Relaxed structures: SnGe4S4Se

In SnGe4S4Se, every Ge atom was replaced by Cd or Pb. Each began in the structure of SnGe4S4Se, and the atoms and the lattice relaxed within its symmetry.

SnGe4S4Se (R3m), relaxed in rev-vdW-DF2 (Quantum ESPRESSO) (doubtful: the result may have an error that comes from the set-up or the analysis):
{"group": "R3m", "cell": {"a": 3.879, "c": 49.962}, "sites": [["Ge", "3a", 0, 0, 0.001], ["Ge", "3a", 0, 0, 0.1917], ["Ge", "3a", 0, 0, 0.3979], ["Ge", "3a", 0, 0, 0.795], ["S", "3a", 0, 0, 0.1023], ["S", "3a", 0, 0, 0.3083], ["S", "3a", 0, 0, 0.4991], ["S", "3a", 0, 0, 0.7053], ["Se", "3a", 0, 0, 0.8975], ["Sn", "3a", 0, 0, 0.5985]]}

SnCd4S4Se (R3m), relaxed in rev-vdW-DF2 (Quantum ESPRESSO) (doubtful):
{"group": "R3m", "cell": {"a": 3.933, "c": 48.199}, "sites": [["Cd", "3a", 0, 0, 0.2025], ["Cd", "3a", 0, 0, 0.5996], ["Cd", "3a", 0, 0, 0.8053], ["Cd", "3a", 0, 0, 0.9968], ["S", "3a", 0, 0, 0.2986], ["S", "3a", 0, 0, 0.5029], ["S", "3a", 0, 0, 0.6956], ["S", "3a", 0, 0, 0.9008], ["Se", "3a", 0, 0, 0.1032], ["Sn", "3a", 0, 0, 0.3982]]}

SnPb4S4Se (R3m), relaxed in rev-vdW-DF2 (Quantum ESPRESSO) (doubtful: the result may have an error that comes from the set-up or the analysis):
{"group": "R3m", "cell": {"a": 4.225, "c": 51.742}, "sites": [["Pb", "3a", 0, 0, 0.1985], ["Pb", "3a", 0, 0, 0.3993], ["Pb", "3a", 0, 0, 0.7989], ["Pb", "3a", 0, 0, 0.9997], ["S", "3a", 0, 0, 0.0992], ["S", "3a", 0, 0, 0.2997], ["S", "3a", 0, 0, 0.4988], ["S", "3a", 0, 0, 0.6995], ["Se", "3a", 0, 0, 0.9012], ["Sn", "3a", 0, 0, 0.6017]]}

SnCd4S4Se (R3m), held on the lattice of SnGe4S4Se, relaxed in rev-vdW-DF2 (Quantum ESPRESSO) (doubtful: the result may have an error that comes from the set-up or the analysis):
{"group": "R3m", "cell": {"a": 3.878, "c": 49.993}, "sites": [["Cd", "3a", 0, 0, 0.0033], ["Cd", "3a", 0, 0, 0.1946], ["Cd", "3a", 0, 0, 0.4004], ["Cd", "3a", 0, 0, 0.7974], ["S", "3a", 0, 0, 0.0993], ["S", "3a", 0, 0, 0.3044], ["S", "3a", 0, 0, 0.4971], ["S", "3a", 0, 0, 0.7015], ["Se", "3a", 0, 0, 0.8968], ["Sn", "3a", 0, 0, 0.6017]]}
